Relaxed structures: CdSiP2

In CdSiP2, one Cd atom in 8 was replaced by Na or Ru. All runs used one cell of 32 atoms, in which the atoms and the lattice relaxed.

CdSiP2 (I-42d), relaxed in vdW-DF3-opt2 (Quantum ESPRESSO):
{"group": "I-42d", "cell": {"a": 5.701, "c": 10.528}, "sites": [["Cd", "4a", 0, 0, 0], ["P", "8d", 0.2056, 0.25, 0.625], ["Si", "4b", 0, 0, 0.5]]}

Na substituting for Cd in CdSiP2 (I-42d), 1 in 8, spin-polarized, relaxed in r2SCAN (our DFT code):
{"group": "I-4", "cell": {"a": 8.115, "c": 20.824}, "sites": [["Cd", "2b", 0, 0, 0.5], ["Cd", "2c", 0, 0.5, 0.25], ["Cd", "2d", 0, 0.5, 0.75], ["Cd", "8g", 0.2485, 0.25, 0.8753], ["Na", "2a", 0, 0, 0], ["P", "8g", 0.0209, 0.7747, 0.3116], ["P", "8g", 0.0233, 0.2727, 0.5625], ["P", "8g", 0.0241, 0.2827, 0.0647], ["P", "8g", 0.0251, 0.7726, 0.8131], ["Si", "4e", 0, 0, 0.2487], ["Si", "4f", 0, 0.5, 0.5003], ["Si", "8g", 0.2462, 0.7508, 0.3749]]}

Na substituting for Cd in CdSiP2 (I-42d), 1 in 8, spin-polarized, relaxed in PBEsol (our DFT code):
{"group": "I-4", "cell": {"a": 8.048, "c": 20.843}, "sites": [["Cd", "2b", 0, 0, 0.5], ["Cd", "2c", 0, 0.5, 0.25], ["Cd", "2d", 0, 0.5, 0.75], ["Cd", "8g", 0.2485, 0.25, 0.8753], ["Na", "2a", 0, 0, 0], ["P", "8g", 0.0189, 0.7731, 0.3115], ["P", "8g", 0.0214, 0.2709, 0.5625], ["P", "8g", 0.0226, 0.2813, 0.0649], ["P", "8g", 0.0236, 0.7706, 0.8132], ["Si", "4e", 0, 0, 0.2485], ["Si", "4f", 0, 0.5, 0.5001], ["Si", "8g", 0.2458, 0.7509, 0.3748]]}

Na substituting for Cd in CdSiP2 (I-42d), 1 in 8, spin-polarized, relaxed in r2SCAN+D3(BJ)-ATM (our DFT code):
{"group": "I-4", "cell": {"a": 8.087, "c": 20.717}, "sites": [["Cd", "2b", 0, 0, 0.5], ["Cd", "2c", 0, 0.5, 0.25], ["Cd", "2d", 0, 0.5, 0.75], ["Cd", "8g", 0.2485, 0.2498, 0.8754], ["Na", "2a", 0, 0, 0], ["P", "8g", 0.0207, 0.7745, 0.3117], ["P", "8g", 0.023, 0.2725, 0.5625], ["P", "8g", 0.024, 0.282, 0.0645], ["P", "8g", 0.025, 0.7724, 0.8131], ["Si", "4e", 0, 0, 0.2488], ["Si", "4f", 0, 0.5, 0.5003], ["Si", "8g", 0.2463, 0.7507, 0.3749]]}

Ru substituting for Cd in CdSiP2 (I-42d), 1 in 8, relaxed in r2SCAN (our DFT code):
{"group": "I-4", "cell": {"a": 7.986, "c": 20.88}, "sites": [["Cd", "2b", 0, 0, 0.5], ["Cd", "2c", 0, 0.5, 0.25], ["Cd", "2d", 0, 0.5, 0.75], ["Cd", "8g", 0.244, 0.7548, 0.1231], ["P", "8g", 0.0217, 0.2509, 0.0541], ["P", "8g", 0.0225, 0.7681, 0.3157], ["P", "8g", 0.0225, 0.273, 0.5633], ["P", "8g", 0.0227, 0.7745, 0.8108], ["Ru", "2a", 0, 0, 0], ["Si", "4e", 0, 0, 0.2534], ["Si", "4f", 0, 0.5, 0.5011], ["Si", "8g", 0.2448, 0.7547, 0.8768]]}

Ru substituting for Cd in CdSiP2 (I-42d), 1 in 8, relaxed in PBEsol (our DFT code):
{"group": "I-4", "cell": {"a": 7.926, "c": 20.869}, "sites": [["Cd", "2b", 0, 0, 0.5], ["Cd", "2c", 0, 0.5, 0.25], ["Cd", "2d", 0, 0.5, 0.75], ["Cd", "8g", 0.244, 0.7553, 0.123], ["P", "8g", 0.02, 0.2492, 0.0539], ["P", "8g", 0.0205, 0.7663, 0.3159], ["P", "8g", 0.0212, 0.7731, 0.8108], ["P", "8g", 0.0212, 0.2714, 0.5632], ["Ru", "2a", 0, 0, 0], ["Si", "4e", 0, 0, 0.2536], ["Si", "4f", 0, 0.5, 0.5008], ["Si", "8g", 0.2447, 0.2449, 0.1232]]}

Ru substituting for Cd in CdSiP2 (I-42d), 1 in 8, relaxed in vdW-DF3-opt2 (Quantum ESPRESSO):
{"group": "I-4", "cell": {"a": 7.996, "c": 20.972}, "sites": [["Cd", "2b", 0, 0, 0.5], ["Cd", "2c", 0, 0.5, 0.25], ["Cd", "2d", 0, 0.5, 0.75], ["Cd", "8g", 0.2437, 0.7551, 0.1231], ["P", "8g", 0.0207, 0.2495, 0.0539], ["P", "8g", 0.0216, 0.7669, 0.3159], ["P", "8g", 0.0217, 0.2723, 0.5633], ["P", "8g", 0.0218, 0.7738, 0.8107], ["Ru", "2a", 0, 0, 0], ["Si", "4e", 0, 0, 0.2536], ["Si", "4f", 0, 0.5, 0.5008], ["Si", "8g", 0.2446, 0.7553, 0.8769]]}

Ru substituting for Cd in CdSiP2 (I-42d), 1 in 8, relaxed in r2SCAN+D3(BJ)-ATM (our DFT code):
{"group": "I-4", "cell": {"a": 7.958, "c": 20.788}, "sites": [["Cd", "2b", 0, 0, 0.5], ["Cd", "2c", 0, 0.5, 0.25], ["Cd", "2d", 0, 0.5, 0.75], ["Cd", "8g", 0.2437, 0.7549, 0.1231], ["P", "8g", 0.0217, 0.2512, 0.0541], ["P", "8g", 0.0222, 0.7679, 0.3158], ["P", "8g", 0.0222, 0.2728, 0.5634], ["P", "8g", 0.0226, 0.7744, 0.8108], ["Ru", "2a", 0, 0, 0], ["Si", "4e", 0, 0, 0.2535], ["Si", "4f", 0, 0.5, 0.5011], ["Si", "8g", 0.2449, 0.7547, 0.8767]]}
